Computed properties of Co2Zn2CdSn (Amm2)

This crystal was modelled from CoZnSn (Amm2) by making a 1 + 1 superlattice of Sn and Ge (100) planes (on the ordered crystal's own axes), then replacing Ge by Cd.

r2SCAN: meta-GGA DFT (VASP), gave the structure
PBEsol: plane-wave DFT (VASP), relaxed for itself
MACE-MPA-0: machine-learned potential, relaxed for itself

Computing times, on virtual CPUs of a shared Intel Xeon server
Method | k-points | One run
r2SCAN (VASP) | 8×8×8 | not given
r2SCAN (GPAW) | 8×8×8 | 2.8 min on 8 CPUs
PBEsol (VASP) | 8×8×8 | not given
r2SCAN-L (VASP) | 8×8×8 | not given
MACE-MPA-0 | n/a | under 1 s on 1 CPU
One run is the wall time to compute the 6-atom cell from scratch, at fixed geometry with those k-points, plus any analysis of its bands, orbitals and charges, which differs between methods.

The properties listed below are for a state with no moment on Co. The density of states is a broadened average over interpolated bands, and can be 20% or more from the value at the Fermi level itself.

The crystal is orthorhombic (Amm2). Its primitive cell in fractional coordinates:
a, b, c = 4.181, 5.174, 5.174 Å; α, β, γ = 116.13°, 90°, 90°
Co 0 0.2478 0.2495
Co 0 0.7505 0.7522
Zn 0 0.7611 0.2389
Zn 0.5 0.9838 0.0162
Cd 0 0.2448 0.7552
Sn 0.5 0.5162 0.4838

Property | Method and value
Formation energy (eV/atom) | r2SCAN gives 0.091, PBEsol gives −0.010, MACE-MPA-0 gives −0.003
Volume per atom (Å³) | r2SCAN gives 16.75, PBEsol gives 16.47, MACE-MPA-0 gives 17.31
Bulk modulus (GPa) | MACE-MPA-0 gives 91
Density of states at E_F (states/eV per atom) | r2SCAN gives 0.49, PBEsol gives 0.53

It has no band gap in r2SCAN, and the states at the Fermi level are mainly Co d.

At 0 K, MACE-MPA-0 finds no imaginary vibration in a supercell of 48 atoms. In r2SCAN it is unstable against its elements.